Crystal record: ZrMo2N3 (R32)

This crystal was derived from ZrNb2N3 (R32; itself made from NbN by substitution) by replacing Nb by Mo.

How was it computed?
Structure relaxed by r2SCAN in our DFT code. Relaxed separately: PBEsol (our DFT code).

Computing times, on virtual CPUs of a shared AMD EPYC server
Method | k-points | One run
r2SCAN (our DFT code) | 8×8×8 | 1.7 min on 1 CPU
PBEsol (our DFT code) | 8×8×8 | 66 s on 1 CPU
SCAN+rVV10 (VASP) | 8×8×8 | not given
r2SCAN+D3(BJ)-ATM (our DFT code) | 8×8×8 | 2.2 min on 1 CPU
HSE06 (our DFT code) | 4×4×4 | 54 s on 2 CPUs
One run is the wall time to compute the 12-atom cell from scratch, at fixed geometry with those k-points, plus any analysis of its bands, orbitals and charges, which differs between methods.

The resistivity is only the part that phonons cause in a perfect, ordered crystal, by the Boltzmann equation with harmonic phonons and no thermal expansion. In tests, half of 74 compounds measured 1.1 to 2 times r2SCAN's value, or 1.2 to 2.1 times PBEsol's, in part from their defects. A quarter measured more, carbides often several times as much, and a few about a third less than was computed. With a mean free path under about 3 nm a real metal's resistivity begins to saturate. That is left out, and may be why PBEsol puts titanium's and vanadium's about 25% high. Vanadium's is 60% high in r2SCAN, which makes its coupling too strong. The mean over directions is the inverse of the mean conductivity, and is near a polycrystal's value.

Where are the atoms?
The crystal is trigonal (R32). Its primitive cell in POSCAR format:
ZrMo2N3
1.0
2.5624 1.4794 5.5912
-2.5624 1.4794 5.5912
0 -2.9589 5.5912
N Zr Mo
6 2 4
Direct
0.4125 0.0887 0.7616
0.2384 0.9113 0.5875
0.0887 0.7616 0.4125
0.9113 0.5875 0.2384
0.7616 0.4125 0.0887
0.5875 0.2384 0.9113
0.333 0.333 0.333
0.667 0.667 0.667
0.8327 0.1673 0.5
0.5 0.8327 0.1673
0 0 0
0.1673 0.5 0.8327

What is known of its stability?
At 0 K, r2SCAN finds no imaginary vibration in a supercell of 96 atoms, though the machine-learned potential MACE-MPA-0 finds it unstable, with imaginary vibration at the zone centre (down to 137i cm⁻¹).

What does the calculation predict?
Property | r2SCAN | PBEsol
Formation energy (eV/atom) | −0.819 | −0.867
Volume per atom (Å³) | 10.60 | 10.37
Resistivity from phonons at 300 K (mean over directions), in μΩ cm | 63.0 | 48.5
Bulk modulus (GPa) | n/a | 331

It has no band gap in r2SCAN, and the states at the Fermi level are mainly Mo d.